BaCa2Pb3S6 (C2/m)

BaCa2Pb3S6 was derived from CaPbS2 (R-3m) by replacing 33.3% of the Ca by Ba in an ordered pattern.

Method
We optimised the atoms and lattice with plane-wave r2SCAN in our DFT code, keeping the symmetry. We then ran the hybrid HSE06 (our DFT code) on the result. For comparison we relaxed it with PBEsol (our DFT code).

Computing times, on virtual CPUs of a shared AMD EPYC server
Method | k-points | One run
r2SCAN (our DFT code) | 5×5×4 | 1.7 min on 1 CPU
PBEsol (our DFT code) | 5×5×4 | 68 s on 1 CPU
TASK (VASP) | 5×5×4 | not given
r2SCAN+rVV10+SOC (our DFT code) | 5×5×4 | 2.6 min on 4 CPUs
B1WC (VASP) | 3×3×2 | not given
HSE06 (our DFT code) | 3×3×2 | 97 s on 1 CPU
One run is the wall time to compute the 12-atom cell from scratch, at fixed geometry with those k-points, plus any analysis of its bands, orbitals and charges, which differs between methods.

Spin-orbit coupling is left out of the properties listed below, though the crystal holds Pb. The formation energy's elemental references include the S8 molecule. A static permittivity above about 25 can be sensitive to the pseudopotential for Ba. Programs then differ by 10 to 40%, and two that agree can share an error.

Structure
The crystal is monoclinic (C2/m). Its primitive cell in extended XYZ format, in Å:
12
Lattice="-6.3385 3.6428 0.0048 6.3529 3.6678 -0.0095 -2.1098 -1.2181 -6.9017" pbc="T T T"
S 4.097 2.365 -1.632
S 0.003 2.59 -1.699
S -4.094 2.351 -1.694
S -2.099 3.503 -5.208
S 0.146 0.084 -5.279
S 1.998 3.742 -5.212
Ba 0 0 0
Ca 2.132 3.644 -0.005
Ca -2.117 3.667 0
Pb -2.115 1.227 -3.451
Pb 0.019 4.866 -3.456
Pb 2.122 1.225 -3.456

Properties
Property | Method and value
Band gap (eV) | r2SCAN gives 2.03, HSE06 gives 2.33, PBEsol gives 1.54
Formation energy (eV/atom) | r2SCAN gives −1.547, PBEsol gives −1.350
Volume per atom (Å³) | r2SCAN gives 26.69, PBEsol gives 25.74
Mean static permittivity | r2SCAN gives 34.2, PBEsol gives 29.5

In r2SCAN the gap is direct in this ordered cell; the valence edge is mainly S p. TASK in the program VASP disagrees on the band gap, giving 2.96 eV.

Stability
At 0 K, r2SCAN finds no imaginary vibration at the zone centre. Its r2SCAN energy of mixing from CaPbS2 and BaPbS2 in the R-3m structure is +14 meV/atom.